Ni8Cu2Au (C2/m)

This crystal was derived from Ni8Cu3 (C2/m) by replacing 33.3% of the Cu by Au in an ordered pattern.

The geometry is from PBEsol (VASP, 500 eV cutoff) under symmetry constraints. Single-point runs followed with r2SCAN (VASP). Values from the machine-learned potential PET-OMat-S follow a separate relaxation.

Computing times, on virtual CPUs of a shared Intel Xeon server
Method | k-points | One run
PBEsol (VASP) | 10×10×4 | not given
r2SCAN (VASP) | 10×10×4 | not given
PET-OMat-S | n/a | under 1 s on 1 CPU
PBEsol+DMFT (w2dynamics) | 10×10×4 | 13 min on 16 CPUs
One run is the wall time to compute the 11-atom cell from scratch, at fixed geometry with those k-points, plus any analysis of its bands, orbitals and charges, which differs between methods. DMFT's k-points and times are for primitive cells, which can have fewer atoms, and one run covers its bands and all the iterations of its loop.

The density of states is a broadened average over interpolated bands, and can be 20% or more from the value at the Fermi level itself. Bulk Ni8Cu2Au was computed with parallel spins. At its relaxed geometry under PBEsol, one antiparallel start ends about 40 meV per magnetic atom higher, and no other order was tried.

The crystal is monoclinic (C2/m). Its primitive cell in POSCAR format:
Ni8Cu2Au
1.0
3.9617 -1.7683 0.0169
3.9617 1.7683 0.0169
-2.3807 0 8.7579
Ni Au Cu
8 1 2
Direct
0.0926 0.0926 0.6291
0.9074 0.9074 0.3709
0.1832 0.1832 0.2853
0.8168 0.8168 0.7147
0.2687 0.2687 0.8955
0.7313 0.7313 0.1045
0.3636 0.3636 0.5427
0.6364 0.6364 0.4573
0 0 0
0.452 0.452 0.1941
0.548 0.548 0.8059

Formation energy (eV/atom): PBEsol gives 0.047, PET-OMat-S gives 0.047
Spin moment per atom (μB): PBEsol gives 0.37, r2SCAN gives 0.45
Volume per atom (Å³): PBEsol gives 11.17, PET-OMat-S gives 11.60
Bulk modulus (GPa): PET-OMat-S gives 184
Density of states within 0.4 eV of E_F (states/eV per atom): PBEsol gives 1.40, r2SCAN gives 1.07

It has no band gap in PBEsol, and the states at the Fermi level are mainly Ni d. Dynamical mean-field theory (PBEsol+DMFT in w2dynamics; U = 8.5 eV and J = 0.93 eV on Ni d) describes the paramagnet at 600 K. Such results depend on U and J. The paramagnet is a Fermi liquid. It has a mass enhancement of 2.3 and no large unscreened d moment.

At 0 K, PET-OMat-S finds no imaginary vibration in a supercell of 44 atoms. In PBEsol it is unstable against its elements.